ReWMo2O12 (Imm2)

This crystal was derived from WMoO6 (Imma; itself made from WO3 by substitution) by replacing 50% of the W by Te in an ordered pattern, then replacing Te by Re.

The geometry is from LDA (VASP, 520 eV cutoff) under symmetry constraints. Values from the machine-learned potential PET-MAD-S 1.6 follow a separate relaxation.

Computing times, on virtual CPUs of a shared server
Method | k-points | One run
LDA (VASP) | 6×6×6 | 2.4 min on 6 CPUs
r2SCAN (VASP) | 6×6×6 | 3.5 min on 12 CPUs
PET-MAD-S 1.6 | n/a | under 1 s on 1 CPU
One run is the wall time to compute the 16-atom cell from scratch, at fixed geometry with those k-points, plus any analysis of its bands, orbitals and charges, which differs between methods.

The density of states is a broadened average over interpolated bands, and can be 20% or more from the value at the Fermi level itself.

Method | Formation energy (eV/atom) | Volume per atom (Å³) | Density of states within 0.4 eV of E_F (states/eV per atom)
LDA | −2.246 | 13.45 | 0.13
PET-MAD-S 1.6 | n/a | 13.87 | n/a

It has no band gap in LDA, and the states at the Fermi level are mainly Mo d and Re d.

At 0 K, PET-MAD-S 1.6 finds it unstable, with imaginary vibration at the zone centre (down to 92i cm⁻¹).

The crystal is orthorhombic (Imm2). Its primitive cell in extended XYZ format, in Å:
16
Lattice="-3.839 -3.7438 -3.7423 -3.839 3.7438 3.7423 3.839 3.7438 -3.7423" pbc="T T T"
O -1.891 0 -5.613
O -1.971 0 -1.871
O -0.002 0 0
O -0.006 1.893 -1.871
O 0.003 3.744 -0.019
O 0.007 1.867 -5.613
O -1.849 3.744 -1.871
O -1.983 3.744 1.871
O 0.003 3.744 -3.724
O -3.832 1.877 -1.871
O -0.002 0 -3.742
O -0.006 5.595 -1.871
Mo -0.202 0 -1.871
Mo -3.614 3.744 -1.871
Re 0.186 3.744 -1.871
W -4.037 0 -1.871